Computed properties of Ag2ScAlO4 (P-6m2)

This crystal was built from Cu2GaAlO4 (P-6m2; itself made from CuGaO2 by substitution) by replacing Cu by Ag, then replacing Ga by Sc.

Method
We optimised the atoms and lattice with plane-wave PBE in Quantum ESPRESSO, keeping the symmetry. For comparison we relaxed it with the machine-learned potential MACE-MPA-0+D3(BJ).

Computing times, on virtual CPUs of a shared server
Method | k-points | One run
PBE (Quantum ESPRESSO) | 10×10×1 | 2.9 min on 6 CPUs
MACE-MPA-0+D3(BJ) | n/a | under 1 s on 1 CPU
One run is the wall time to compute the 16-atom cell from scratch, at fixed geometry with those k-points, plus any analysis of its bands, orbitals and charges, which differs between methods.

Properties
Property | Method and value
Band gap (eV) | PBE gives 1.55
Formation energy (eV/atom) | PBE gives −2.053, MACE-MPA-0+D3(BJ) gives −2.236
Volume per atom (Å³) | PBE gives 12.77, MACE-MPA-0+D3(BJ) gives 12.53
Bulk modulus (GPa) | MACE-MPA-0+D3(BJ) gives 145

In PBE the gap is indirect; the valence edge is mainly Ag d and O p.

Stability
At 0 K, MACE-MPA-0+D3(BJ) finds no imaginary vibration in a supercell of 64 atoms.

Structure
The crystal is hexagonal, P-6m2 (No. 187), with a = 3.075 Å, c = 24.961 Å. Its sites are O 2h (1/3, 2/3, 0.0851), 2i (2/3, 1/3, 0.3283), 2i (2/3, 1/3, 0.1590), 2h (1/3, 2/3, 0.4158); Al 2g (0, 0, 0.1221); Ag 2i (2/3, 1/3, 0.2441), 1c (1/3, 2/3, 0), 1d (1/3, 2/3, 1/2); Sc 2g (0, 0, 0.3721). Sc has 6 O at 2.08 Å; Al has 6 O at 2.00 Å.